Relaxed structures: Ca2Ir3Si

One point defect at a time was put into Ca2Ir3Si: Si vacancy; Ir-on-Si antisite; H interstitial. The perfect cell has 24 atoms. Its lattice was held, and the atoms relaxed.

A neutral Si vacancy in Ca2Ir3Si (R-3m), 24-atom cell, relaxed in r2SCAN:
{"group": "R-3m", "cell": {"a": 10.989, "c": 11.837}, "sites": [["Ca", "6c", 0, 0, 0.3834], ["Ca", "18h", 0.0093, 0.5047, 0.627], ["Ir", "18g", 0, 0.2514, 0.5], ["Ir", "18h", 0.0806, 0.1611, 0.1821], ["Si", "9e", 0, 0.5, 0]]}

A neutral Si vacancy in Ca2Ir3Si (R-3m), 24-atom cell, relaxed in PBEsol:
{"group": "R-3m", "cell": {"a": 10.91, "c": 11.815}, "sites": [["Ca", "6c", 0, 0, 0.3833], ["Ca", "18h", 0.0094, 0.5047, 0.6266], ["Ir", "18g", 0, 0.2513, 0.5], ["Ir", "18h", 0.0805, 0.1611, 0.1815], ["Si", "9e", 0, 0.5, 0]]}

A neutral Ir-on-Si antisite in Ca2Ir3Si (R-3m), 24-atom cell, relaxed in r2SCAN:
{"group": "R-3m", "cell": {"a": 10.989, "c": 11.837}, "sites": [["Ca", "6c", 0, 0, 0.3793], ["Ca", "18h", 0.0044, 0.5022, 0.626], ["Ir", "3a", 0, 0, 0], ["Ir", "18g", 0, 0.2507, 0.5], ["Ir", "18h", 0.0836, 0.1672, 0.1753], ["Si", "9e", 0, 0.5, 0]]}

A neutral Ir-on-Si antisite in Ca2Ir3Si (R-3m), 24-atom cell, relaxed in PBEsol:
{"group": "R-3m", "cell": {"a": 10.91, "c": 11.815}, "sites": [["Ca", "6c", 0, 0, 0.3794], ["Ca", "18h", 0.0045, 0.5023, 0.6256], ["Ir", "3a", 0, 0, 0], ["Ir", "18g", 0, 0.2506, 0.5], ["Ir", "18h", 0.0835, 0.1671, 0.1748], ["Si", "9e", 0, 0.5, 0]]}

A neutral H interstitial in Ca2Ir3Si (R-3m), 24-atom cell, relaxed in r2SCAN:
25
Lattice="-5.4945 -3.1722 3.9455 -5.4945 3.1722 -3.9455 0 -6.3445 -3.9455" pbc="T T T"
Si -5.507 -3.174 -7.848
Ir -5.507 -4.777 -5.862
Ir -4.095 -2.447 -5.928
Ca -8.269 -4.788 -4.454
Ca -2.744 -4.788 -4.454
Ca -5.507 -0.034 -4.427
Si -5.507 -6.332 -3.888
Si -8.236 -1.572 -3.882
Si -2.777 -1.572 -3.882
Ca -5.507 -3.21 -3.424
Ir -6.971 -5.591 -1.975
Ir -4.043 -5.591 -1.975
Ir -1.424 -5.619 -1.983
Ir -6.856 -0.82 -1.971
Ir -4.157 -0.82 -1.971
Ir -1.359 -0.829 -1.968
Ir -8.274 -3.186 -1.94
Ir -2.739 -3.186 -1.94
H -5.507 -5.057 -1.301
Ca -5.507 -3.096 -0.448
Ca -5.507 -6.402 0.525
Ca -8.27 -1.633 0.488
Ca -2.744 -1.633 0.488
Ir -4.16 -4.001 1.978
Ir -5.507 -1.618 2.007

A neutral H interstitial in Ca2Ir3Si (R-3m), 24-atom cell, relaxed in PBEsol:
25
Lattice="-5.4552 -3.1496 3.9385 -5.4552 3.1496 -3.9385 0 -6.2991 -3.9385" pbc="T T T"
Si -5.467 -3.158 -7.849
Ir -5.467 -4.74 -5.857
Ir -4.074 -2.425 -5.913
Ca -8.209 -4.752 -4.446
Ca -2.725 -4.752 -4.446
Ca -5.467 -0.034 -4.419
Si -5.467 -6.291 -3.895
Si -8.177 -1.564 -3.893
Si -2.757 -1.564 -3.893
Ca -5.467 -3.188 -3.411
Ir -6.916 -5.556 -1.975
Ir -4.018 -5.556 -1.975
Ir -1.406 -5.575 -1.975
Ir -6.813 -0.813 -1.964
Ir -4.121 -0.813 -1.964
Ir -1.353 -0.824 -1.966
Ir -8.213 -3.159 -1.937
Ir -2.722 -3.159 -1.937
H -5.467 -5.025 -1.258
Ca -5.467 -3.067 -0.45
Ca -5.467 -6.361 0.534
Ca -8.213 -1.621 0.494
Ca -2.722 -1.621 0.494
Ir -4.126 -3.973 1.973
Ir -5.467 -1.602 2.002
